Crystal record: CaMg3C4N8 (R-3m)

CaMg3C4N8 was modelled from MgCN2 (R-3m) by replacing 25% of the Mg by Ca in an ordered pattern.

Method
Structure relaxed by r2SCAN in the program VASP. Also run on that structure: the hybrid HSE06 (VASP).

Computing times, on virtual CPUs of a shared Intel Xeon server
Method | k-points | One run
r2SCAN (VASP) | 5×5×5 | 4.2 min on 1 CPU
HSE06 (VASP) | 3×3×3 | 4.9 min on 4 CPUs
HSE06+BSE (VASP) | 5×5×5 | 19 min on 16 CPUs
One run is the wall time to compute the 16-atom cell from scratch, at fixed geometry with those k-points, plus any analysis of its bands, orbitals and charges, which differs between methods. The time of a method with +BSE in its name includes its semilocal bands and screening, but not the run whose gap it borrows.

The formation energy's elemental references include diamond-cubic C. For the thermal conductivity, force constants were fitted to randomly displaced supercells, with k-meshes of their own, for the phonons' Boltzmann equation with three-phonon, four-phonon and isotope scattering. The crystal is perfect, ordered and at its 0 K volume, and conduction and scattering by electrons are left out. With r2SCAN or PBEsol, half of about 90 measured crystals came within a fifth and nine in ten within a factor of 2, not counting the softest and most anharmonic, for which no value is given. Heat that tunnels between modes is added, by Wigner's formula. Where no program gave Born charges under r2SCAN, PBEsol's were used, which in eleven tests changed a value by up to 4%. Where vibrations are sensitive to thermal motion, as here, PBEsol has typically come out a sixth too low. A random alloy can conduct several times less than an ordered one, and tens of times less if its masses differ widely. A learned potential lacks long-range dipole forces, and is typically 10 to 25% from DFT.

Structure
The crystal is trigonal (R-3m). Its primitive cell in extended XYZ format, in Å:
16
Lattice="-3.3671 -1.944 4.7532 3.3671 -1.944 4.7532 0 3.888 4.7532" pbc="T T T"
C 1.684 -0.972 2.377
C 0 1.944 2.377
C 0 0 7.13
C -1.684 -0.972 2.377
N 1.562 0.902 10.664
N 0 0 5.9
N 0 -1.804 10.664
N -1.562 0.902 10.664
N 1.562 -0.902 3.595
N 0 1.804 3.595
N 0 0 8.359
N -1.562 -0.902 3.595
Ca 0 0 0
Mg 1.684 0.972 4.753
Mg -1.684 0.972 4.753
Mg 0 -1.944 4.753

Properties
Property | r2SCAN | HSE06
Band gap (eV) | 4.16 | 4.96
Formation energy (eV/atom) | −0.861 | n/a
Volume per atom (Å³) | 11.67 | n/a
Mean lattice thermal conductivity at 300 K (W/(m K)) | 10.1 | n/a

In r2SCAN the gap is direct in this ordered cell; the valence edge is mainly N p; the conduction edge is mainly C p, Mg s and N p. Excitons were added by the Bethe-Salpeter equation (HSE06+BSE, in VASP), on PBEsol bands moved rigidly to the gap of HSE06. A supercell's folded zone can make an indirect gap and its exciton count as direct. In tests, such excitons' binding energies lay up to 35% above those of published calculations. The ions are held still. In a polar crystal their screening weakens the real binding, at times severalfold if it is well under 1 eV. The equation's k-mesh and limited bands can put its refractive index 5% off, or 10% near the absorption edge. HSE06's gap is often 1 to 3 eV too narrow in a wide-gap crystal, and about 1 eV in a thin film, which puts the excitons too low by as much, and an index up to 15% too high. In HSE06+BSE, the lowest direct exciton's binding energy is 1.10 eV and the mean refractive index at 589 nm is 1.91. The binding energy counts from the smallest direct gap, and that exciton is dark or weak.

Stability
At 0 K, r2SCAN finds no imaginary vibration at the zone centre. Its r2SCAN energy of mixing from MgCN2 and CaCN2 in the R-3m structure is +25 meV/atom.